Relaxed structures: Sn4As3P

In Sn4As3P, one As atom in 12 was replaced by S, Se or Sb. All runs used one cell of 32 atoms, in which the atoms and the lattice relaxed.

S substituting for As in Sn4As3P (Pm-3m), 1 in 12, relaxed in PBEsol (VASP):
{"group": "I4/mmm", "cell": {"a": 11.338, "c": 11.339}, "sites": [["As", "2b", 0, 0, 0.5], ["As", "4c", 0, 0.5, 0], ["As", "16n", 0, 0.249, 0.249], ["P", "8h", 0.2486, 0.2486, 0], ["S", "2a", 0, 0, 0], ["Sn", "4d", 0, 0.5, 0.25], ["Sn", "4e", 0, 0, 0.2505], ["Sn", "8f", 0.25, 0.25, 0.25], ["Sn", "8i", 0, 0.2503, 0], ["Sn", "8j", 0, 0.25, 0.5]]}

Se substituting for As in Sn4As3P (Pm-3m), 1 in 12, relaxed in PBEsol (VASP):
{"group": "I4/mmm", "cell": {"a": 11.367, "c": 11.365}, "sites": [["As", "2b", 0, 0, 0.5], ["As", "4c", 0, 0.5, 0], ["As", "16n", 0, 0.2493, 0.2494], ["P", "8h", 0.2492, 0.2492, 0], ["Se", "2a", 0, 0, 0], ["Sn", "4d", 0, 0.5, 0.25], ["Sn", "4e", 0, 0, 0.2543], ["Sn", "8f", 0.25, 0.25, 0.25], ["Sn", "8i", 0, 0.2541, 0], ["Sn", "8j", 0, 0.25, 0.5]]}

Sb substituting for As in Sn4As3P (Pm-3m), 1 in 12, relaxed in PBEsol (VASP):
{"group": "I4/mmm", "cell": {"a": 11.395, "c": 11.407}, "sites": [["As", "2b", 0, 0, 0.5], ["As", "4c", 0, 0.5, 0], ["As", "16n", 0, 0.2507, 0.2507], ["P", "8h", 0.249, 0.249, 0.5], ["Sb", "2a", 0, 0, 0], ["Sn", "4d", 0, 0.5, 0.25], ["Sn", "4e", 0, 0, 0.2574], ["Sn", "8f", 0.25, 0.25, 0.25], ["Sn", "8i", 0, 0.2572, 0], ["Sn", "8j", 0, 0.2499, 0.5]]}
